Crystal record: NiCu2Au (P2/m)

NiCu2Au was derived from NiCu3 (R-3m; itself made from Cu by substitution) by replacing 33.3% of the Cu by Au in an ordered pattern.

How was it computed?
Structure relaxed by LDA in a DFT program. Relaxed separately: the machine-learned potential PET-OMat-S.

Computing times, on virtual CPUs of a shared Intel Xeon (Granite Rapids) server
Method | k-points | One run
LDA | 15×9×5 | 2.9 min on 2 CPUs
PET-OMat-S | n/a | under 1 s on 1 CPU
One run is the wall time to compute the 8-atom cell from scratch, at fixed geometry with those k-points, plus any analysis of its bands, orbitals and charges, which differs between methods.

The density of states is a broadened average over interpolated bands, and can be 20% or more from the value at the Fermi level itself. The properties listed below are for a state with no moment on Ni. A review of the runs doubts the density of states, as the average over energy may be far from the value at the Fermi level itself, and can even change the other way.

Where are the atoms?
The crystal is monoclinic (P2/m). Its primitive cell in POSCAR format:
NiCu2Au
1.0
2.6654 0 0
0 -4.3897 0.0574
0 1.5719 -8.389
Ni Au Cu
2 2 4
Direct
0 0 0
0.5 0.5 0
0 0.2509 0.7512
0 0.7491 0.2488
0.5 0.7523 0.7561
0.5 0.2477 0.2439
0.5 0 0.5
0 0.5 0.5

What is known of its stability?
At 0 K, PET-OMat-S finds no imaginary vibration in a supercell of 64 atoms. In LDA it is unstable against its elements.

What does the calculation predict?
Property | LDA | PET-OMat-S
Formation energy (eV/atom) | 0.049 | 0.041
Volume per atom (Å³) | 12.24 | 13.18
Bulk modulus (GPa) | n/a | 154
Density of states within 0.4 eV of E_F (states/eV per atom) | 0.59 | n/a

It has no band gap in LDA, and the states at the Fermi level are mainly Ni d. The force field EAM disagrees on the bulk modulus, giving 112 GPa.